Relaxed structures: ScAlGe

The outermost plane of Al on both faces of a (100) film of ScAlGe was replaced by Ga, In or Tl. The film has 12 atoms in its cell. They relaxed, at the in-plane lattice that an earlier step gave it.

A (100) film of ScAlGe, about 8 Å thick (on the ordered crystal's own axes), relaxed in PBEsol (our DFT code):
12
Lattice="6.5901 0 0 0 3.9299 0 0 0 20.0198" pbc="T T F"
Sc 4.776 0 6.709
Al 0.359 1.965 7.072
Ge 2.967 1.965 7.14
Al 2.649 0 8.714
Ge 6.549 0 8.732
Sc 4.694 1.965 9.622
Sc 1.241 1.965 10.397
Al 3.286 0 11.306
Ge 5.976 0 11.288
Ge 2.968 1.965 12.88
Al 5.576 1.965 12.948
Sc 1.159 0 13.311

A (100) film of ScAlGe, about 8 Å thick (on the ordered crystal's own axes), relaxed in r2SCAN (VASP):
12
Lattice="6.5901 0 0 0 3.9299 0 0 0 20.0198" pbc="T T F"
Sc 4.782 0 6.666
Al 0.378 1.965 7.057
Ge 2.961 1.965 7.123
Al 2.653 0 8.703
Ge 6.559 0 8.705
Sc 4.691 1.965 9.626
Sc 1.244 1.965 10.394
Al 3.283 0 11.317
Ge 5.967 0 11.315
Ge 2.975 1.965 12.897
Al 5.557 1.965 12.963
Sc 1.153 0 13.354

A (100) film of ScAlGe, about 8 Å thick (on the ordered crystal's own axes), with Ga for the outermost Al, relaxed in PBEsol (our DFT code):
12
Lattice="6.5901 0 0 0 3.9299 0 0 0 19.6021" pbc="T T F"
Sc 4.771 0 6.524
Ga 0.296 1.965 6.798
Ge 2.929 1.965 6.921
Al 2.657 0 8.505
Ge 6.561 0 8.529
Sc 4.687 1.965 9.422
Sc 1.248 1.965 10.18
Al 3.279 0 11.097
Ge 5.964 0 11.073
Ge 3.007 1.965 12.681
Ga 5.639 1.965 12.804
Sc 1.165 0 13.078

A (100) film of ScAlGe, about 8 Å thick (on the ordered crystal's own axes), with Ga for the outermost Al, relaxed in r2SCAN (VASP):
12
Lattice="6.5901 0 0 0 3.9299 0 0 0 19.6021" pbc="T T F"
Sc 4.778 0 6.484
Ga 0.318 1.965 6.767
Ge 2.925 1.965 6.902
Al 2.66 0 8.493
Ge 6.571 0 8.508
Sc 4.684 1.965 9.422
Sc 1.251 1.965 10.18
Al 3.276 0 11.109
Ge 5.955 0 11.094
Ge 3.01 1.965 12.7
Ga 5.617 1.965 12.835
Sc 1.157 0 13.118

A (100) film of ScAlGe, about 8 Å thick (on the ordered crystal's own axes), with In for the outermost Al, relaxed in PBEsol (our DFT code):
12
Lattice="6.5901 0 0 0 3.9299 0 0 0 19.6021" pbc="T T F"
Sc 4.763 0 6.498
In 0.403 1.965 6.515
Ge 3.056 1.965 6.972
Al 2.638 0 8.51
Ge 6.538 0 8.538
Sc 4.705 1.965 9.427
Sc 1.23 1.965 10.175
Al 3.298 0 11.092
Ge 5.987 0 11.064
Ge 2.88 1.965 12.63
Sc 1.173 0 13.104
In 5.532 1.965 13.087

A (100) film of ScAlGe, about 8 Å thick (on the ordered crystal's own axes), with In for the outermost Al, relaxed in r2SCAN (VASP):
12
Lattice="6.5901 0 0 0 3.9299 0 0 0 19.6021" pbc="T T F"
Sc 4.766 0 6.456
In 0.422 1.965 6.458
Ge 3.051 1.965 6.959
Al 2.639 0 8.501
Ge 6.549 0 8.516
Sc 4.706 1.965 9.425
Sc 1.23 1.965 10.177
Al 3.296 0 11.101
Ge 5.976 0 11.086
Ge 2.885 1.965 12.643
Sc 1.17 0 13.146
In 5.513 1.965 13.144

A (100) film of ScAlGe, about 8 Å thick (on the ordered crystal's own axes), with Tl for the outermost Al, relaxed in PBEsol (our DFT code):
12
Lattice="6.5901 0 0 0 3.9299 0 0 0 19.6021" pbc="T T F"
Tl 0.414 1.965 6.351
Sc 4.762 0 6.517
Ge 3.071 1.965 6.984
Al 2.629 0 8.511
Ge 6.544 0 8.544
Sc 4.709 1.965 9.423
Sc 1.226 1.965 10.179
Al 3.306 0 11.091
Ge 5.982 0 11.059
Ge 2.865 1.965 12.618
Sc 1.173 0 13.085
Tl 5.522 1.965 13.251

A (100) film of ScAlGe, about 8 Å thick (on the ordered crystal's own axes), with Tl for the outermost Al, relaxed in r2SCAN (VASP):
12
Lattice="6.5901 0 0 0 3.9299 0 0 0 19.6021" pbc="T T F"
Tl 0.44 1.965 6.257
Sc 4.77 0 6.483
Ge 3.068 1.965 6.969
Al 2.629 0 8.5
Ge 6.555 0 8.527
Sc 4.709 1.965 9.42
Sc 1.226 1.965 10.183
Al 3.307 0 11.102
Ge 5.97 0 11.075
Ge 2.867 1.965 12.633
Sc 1.165 0 13.119
Tl 5.495 1.965 13.345
